Relaxed structures: Te2Se

Sheets with different numbers of (0001) layers were taken from layered Te2Se, stacked as in the bulk. Each sheet stands free in vacuum, and its atoms and in-plane lattice relaxed.

Te2Se (P63mc), relaxed in rVV10 (our DFT code):
{"group": "P6_3mc", "cell": {"a": 4.182, "c": 12.429}, "sites": [["Se", "2b", "1/3", "2/3", 0.2784], ["Te", "2a", 0, 0, 0.4918], ["Te", "2b", "1/3", "2/3", 0.6455]]}

Te2Se (P63mc), relaxed in r2SCAN+D4 (VASP):
{"group": "P6_3mc", "cell": {"a": 4.078, "c": 12.757}, "sites": [["Se", "2b", "1/3", "2/3", 0.2713], ["Te", "2a", 0, 0, 0.4989], ["Te", "2b", "1/3", "2/3", 0.6455]]}

A sheet of Te2Se (P63mc), 1 layer, relaxed in r2SCAN+D3(BJ) (our DFT code):
3
Lattice="4.0683 0 0 -2.0341 3.5232 0 0 0 16.5623" pbc="T T F"
Te 0 0 6.551
Te 0 2.349 8.423
Se 2.034 1.174 9.998

A sheet of Te2Se (P63mc), 1 layer, relaxed in rVV10 (our DFT code):
3
Lattice="4.1418 0 0 -2.0709 3.5869 0 0 0 16.5623" pbc="T T F"
Te 0 0 6.513
Te 0 2.391 8.424
Se 2.071 1.196 10.035

A sheet of Te2Se (P63mc), 1 layer, relaxed in r2SCAN+D4 (VASP):
3
Lattice="4.0689 0 0 -2.0344 3.5237 0 0 0 16.5623" pbc="T T F"
Te 0 0 6.551
Te 0 2.349 8.424
Se 2.034 1.175 9.998

A sheet of Te2Se (P63mc), 2 layers, relaxed in r2SCAN+D3(BJ) (our DFT code):
6
Lattice="4.0685 0 0 -2.0343 3.5235 0 0 0 22.7766" pbc="T T F"
Te 0 0 6.46
Te 0 2.349 8.332
Se 2.034 1.174 9.927
Te 0 0 12.844
Te 2.034 1.174 14.72
Se 0 2.349 16.304

A sheet of Te2Se (P63mc), 2 layers, relaxed in rVV10 (our DFT code):
6
Lattice="4.1557 0 0 -2.0779 3.599 0 0 0 22.7766" pbc="T T F"
Te 0 0 6.471
Te 0 2.399 8.382
Se 2.078 1.2 10.023
Te 0 0 12.752
Te 2.078 1.2 14.671
Se 0 2.399 16.288

A sheet of Te2Se (P63mc), 2 layers, relaxed in r2SCAN+D4 (VASP):
6
Lattice="4.0712 0 0 -2.0356 3.5258 0 0 0 22.7766" pbc="T T F"
Te 0 0 6.438
Te 0 2.351 8.311
Se 2.036 1.175 9.903
Te 0 0 12.867
Te 2.036 1.175 14.744
Se 0 2.351 16.326

A sheet of Te2Se (P63mc), 4 layers, relaxed in r2SCAN+D3(BJ) (our DFT code):
12
Lattice="4.0704 0 0 -2.0352 3.5251 0 0 0 35.2051" pbc="T T F"
Te 0 0 6.332
Te 0 2.35 8.202
Se 2.035 1.175 9.798
Te 0 0 12.689
Te 2.035 1.175 14.565
Se 0 2.35 16.17
Te 0 0 19.033
Te 0 2.35 20.91
Se 2.035 1.175 22.514
Te 0 0 25.4
Te 2.035 1.175 27.276
Se 0 2.35 28.859

A sheet of Te2Se (P63mc), 4 layers, relaxed in rVV10 (our DFT code):
12
Lattice="4.1684 0 0 -2.0842 3.6099 0 0 0 35.2051" pbc="T T F"
Te 0 0 6.471
Te 0 2.407 8.375
Se 2.084 1.203 10.015
Te 0 0 12.702
Te 2.084 1.203 14.623
Se 0 2.407 16.279
Te 0 0 18.928
Te 0 2.407 20.853
Se 2.084 1.203 22.505
Te 0 0 25.183
Te 2.084 1.203 27.1
Se 0 2.407 28.711

A sheet of Te2Se (P63mc), 4 layers, relaxed in r2SCAN+D4 (VASP):
12
Lattice="4.0771 0 0 -2.0385 3.5308 0 0 0 35.2051" pbc="T T F"
Te 0 0 6.293
Te 0 2.354 8.163
Se 2.039 1.177 9.753
Te 0 0 12.679
Te 2.039 1.177 14.554
Se 0 2.354 16.156
Te 0 0 19.05
Te 0 2.354 20.925
Se 2.039 1.177 22.525
Te 0 0 25.44
Te 2.039 1.177 27.315
Se 0 2.354 28.894
